Relaxed structures: ZrC

Biaxial strain was applied to ZrC in the (110) plane. Positive strain is tensile. The atoms and the rest of the lattice relaxed, so that the only stress is the imposed one.

ZrC (Fm-3m), relaxed in MS-PBEl (VASP):
{"group": "Fm-3m", "cell": {"a": 4.712}, "sites": [["C", "4b", 0, 0, 0.5], ["Zr", "4a", 0, 0, 0]]}

ZrC (Fm-3m), -3% biaxial strain in the (110) plane, relaxed in r2SCAN (our DFT code):
{"group": "Immm", "cell": {"a": 3.232, "b": 3.387, "c": 4.57}, "sites": [["C", "2c", 0, 0, 0.5], ["Zr", "2a", 0, 0, 0]]}

ZrC (Fm-3m), -3% biaxial strain in the (110) plane, relaxed in PBEsol (our DFT code):
{"group": "Immm", "cell": {"a": 3.202, "b": 3.36, "c": 4.529}, "sites": [["C", "2c", 0, 0, 0.5], ["Zr", "2a", 0, 0, 0]]}

ZrC (Fm-3m), -3% biaxial strain in the (110) plane, relaxed in MS-PBEl (VASP):
{"group": "Immm", "cell": {"a": 3.232, "b": 3.387, "c": 4.571}, "sites": [["C", "2c", 0, 0, 0.5], ["Zr", "2a", 0, 0, 0]]}

ZrC (Fm-3m), -3% biaxial strain in the (110) plane, relaxed in MS2 (VASP):
{"group": "Immm", "cell": {"a": 3.222, "b": 3.377, "c": 4.556}, "sites": [["C", "2c", 0, 0, 0.5], ["Zr", "2a", 0, 0, 0]]}

ZrC (Fm-3m), -3% biaxial strain in the (110) plane, relaxed in HSE06 (our DFT code):
{"group": "Immm", "cell": {"a": 3.217, "b": 3.372, "c": 4.55}, "sites": [["C", "2c", 0, 0, 0.5], ["Zr", "2a", 0, 0, 0]]}

ZrC (Fm-3m), -3% biaxial strain in the (110) plane, relaxed in LDA (SIESTA):
{"group": "Immm", "cell": {"a": 3.189, "b": 3.346, "c": 4.509}, "sites": [["C", "2c", 0, 0, 0.5], ["Zr", "2a", 0, 0, 0]]}

ZrC (Fm-3m), -1.5% biaxial strain in the (110) plane, relaxed in r2SCAN (our DFT code):
{"group": "Immm", "cell": {"a": 3.282, "b": 3.358, "c": 4.641}, "sites": [["C", "2c", 0, 0, 0.5], ["Zr", "2a", 0, 0, 0]]}

ZrC (Fm-3m), -1.5% biaxial strain in the (110) plane, relaxed in PBEsol (our DFT code):
{"group": "Immm", "cell": {"a": 3.252, "b": 3.33, "c": 4.599}, "sites": [["C", "2c", 0, 0, 0.5], ["Zr", "2a", 0, 0, 0]]}

ZrC (Fm-3m), -1.5% biaxial strain in the (110) plane, relaxed in MS-PBEl (VASP):
{"group": "Immm", "cell": {"a": 3.282, "b": 3.358, "c": 4.641}, "sites": [["C", "2c", 0, 0, 0.5], ["Zr", "2a", 0, 0, 0]]}

ZrC (Fm-3m), -1.5% biaxial strain in the (110) plane, relaxed in MS2 (VASP):
{"group": "Immm", "cell": {"a": 3.272, "b": 3.348, "c": 4.627}, "sites": [["C", "2c", 0, 0, 0.5], ["Zr", "2a", 0, 0, 0]]}

ZrC (Fm-3m), -1.5% biaxial strain in the (110) plane, relaxed in HSE06 (our DFT code):
{"group": "Immm", "cell": {"a": 3.267, "b": 3.343, "c": 4.621}, "sites": [["C", "2c", 0, 0, 0.5], ["Zr", "2a", 0, 0, 0]]}

ZrC (Fm-3m), -1.5% biaxial strain in the (110) plane, relaxed in LDA (SIESTA):
{"group": "Immm", "cell": {"a": 3.238, "b": 3.316, "c": 4.579}, "sites": [["C", "2c", 0, 0, 0.5], ["Zr", "2a", 0, 0, 0]]}

ZrC (Fm-3m), +1.5% biaxial strain in the (110) plane, relaxed in r2SCAN (our DFT code):
{"group": "Immm", "cell": {"a": 3.307, "b": 3.381, "c": 4.782}, "sites": [["C", "2c", 0, 0, 0.5], ["Zr", "2a", 0, 0, 0]]}

ZrC (Fm-3m), +1.5% biaxial strain in the (110) plane, relaxed in PBEsol (our DFT code):
{"group": "Immm", "cell": {"a": 3.275, "b": 3.351, "c": 4.739}, "sites": [["C", "2c", 0, 0, 0.5], ["Zr", "2a", 0, 0, 0]]}

ZrC (Fm-3m), +1.5% biaxial strain in the (110) plane, relaxed in MS-PBEl (VASP):
{"group": "Immm", "cell": {"a": 3.307, "b": 3.382, "c": 4.783}, "sites": [["C", "2c", 0, 0, 0.5], ["Zr", "2a", 0, 0, 0]]}

ZrC (Fm-3m), +1.5% biaxial strain in the (110) plane, relaxed in MS2 (VASP):
{"group": "Immm", "cell": {"a": 3.297, "b": 3.371, "c": 4.768}, "sites": [["C", "2c", 0, 0, 0.5], ["Zr", "2a", 0, 0, 0]]}

ZrC (Fm-3m), +1.5% biaxial strain in the (110) plane, relaxed in HSE06 (our DFT code):
{"group": "Immm", "cell": {"a": 3.294, "b": 3.367, "c": 4.761}, "sites": [["C", "2c", 0, 0, 0.5], ["Zr", "2a", 0, 0, 0]]}

ZrC (Fm-3m), +1.5% biaxial strain in the (110) plane, relaxed in LDA (SIESTA):
{"group": "Immm", "cell": {"a": 3.261, "b": 3.337, "c": 4.719}, "sites": [["C", "2c", 0, 0, 0.5], ["Zr", "2a", 0, 0, 0]]}

ZrC (Fm-3m), +3% biaxial strain in the (110) plane, relaxed in r2SCAN (our DFT code):
{"group": "Immm", "cell": {"a": 3.284, "b": 3.431, "c": 4.853}, "sites": [["C", "2c", 0, 0, 0.5], ["Zr", "2a", 0, 0, 0]]}

ZrC (Fm-3m), +3% biaxial strain in the (110) plane, relaxed in PBEsol (our DFT code):
{"group": "Immm", "cell": {"a": 3.251, "b": 3.401, "c": 4.809}, "sites": [["C", "2c", 0, 0, 0.5], ["Zr", "2a", 0, 0, 0]]}

ZrC (Fm-3m), +3% biaxial strain in the (110) plane, relaxed in MS-PBEl (VASP):
{"group": "Immm", "cell": {"a": 3.284, "b": 3.432, "c": 4.853}, "sites": [["C", "2c", 0, 0, 0.5], ["Zr", "2a", 0, 0, 0]]}

ZrC (Fm-3m), +3% biaxial strain in the (110) plane, relaxed in MS2 (VASP):
{"group": "Immm", "cell": {"a": 3.273, "b": 3.421, "c": 4.838}, "sites": [["C", "2c", 0, 0, 0.5], ["Zr", "2a", 0, 0, 0]]}

ZrC (Fm-3m), +3% biaxial strain in the (110) plane, relaxed in HSE06 (our DFT code):
{"group": "Immm", "cell": {"a": 3.273, "b": 3.416, "c": 4.832}, "sites": [["C", "2c", 0, 0, 0.5], ["Zr", "2a", 0, 0, 0]]}

ZrC (Fm-3m), +3% biaxial strain in the (110) plane, relaxed in LDA (SIESTA):
{"group": "Immm", "cell": {"a": 3.236, "b": 3.386, "c": 4.788}, "sites": [["C", "2c", 0, 0, 0.5], ["Zr", "2a", 0, 0, 0]]}

ZrC (Fm-3m), +3% biaxial strain in the (110) plane, other dimensions held, relaxed in r2SCAN (our DFT code):
{"group": "Immm", "cell": {"a": 3.331, "b": 3.431, "c": 4.853}, "sites": [["C", "2c", 0, 0, 0.5], ["Zr", "2a", 0, 0, 0]]}

ZrC (Fm-3m), +3% biaxial strain in the (110) plane, other dimensions held, relaxed in PBEsol (our DFT code):
{"group": "Immm", "cell": {"a": 3.301, "b": 3.401, "c": 4.809}, "sites": [["C", "2c", 0, 0, 0.5], ["Zr", "2a", 0, 0, 0]]}

ZrC (Fm-3m), +3% biaxial strain in the (110) plane, other dimensions held, relaxed in MS-PBEl (VASP):
{"group": "Immm", "cell": {"a": 3.332, "b": 3.432, "c": 4.853}, "sites": [["C", "2c", 0, 0, 0.5], ["Zr", "2a", 0, 0, 0]]}

ZrC (Fm-3m), +3% biaxial strain in the (110) plane, other dimensions held, relaxed in MS2 (VASP):
{"group": "Immm", "cell": {"a": 3.321, "b": 3.421, "c": 4.838}, "sites": [["C", "2c", 0, 0, 0.5], ["Zr", "2a", 0, 0, 0]]}

ZrC (Fm-3m), +3% biaxial strain in the (110) plane, other dimensions held, relaxed in HSE06 (our DFT code):
{"group": "Immm", "cell": {"a": 3.317, "b": 3.416, "c": 4.832}, "sites": [["C", "2c", 0, 0, 0.5], ["Zr", "2a", 0, 0, 0]]}

ZrC (Fm-3m), +3% biaxial strain in the (110) plane, other dimensions held, relaxed in LDA (SIESTA):
{"group": "Immm", "cell": {"a": 3.287, "b": 3.386, "c": 4.788}, "sites": [["C", "2c", 0, 0, 0.5], ["Zr", "2a", 0, 0, 0]]}
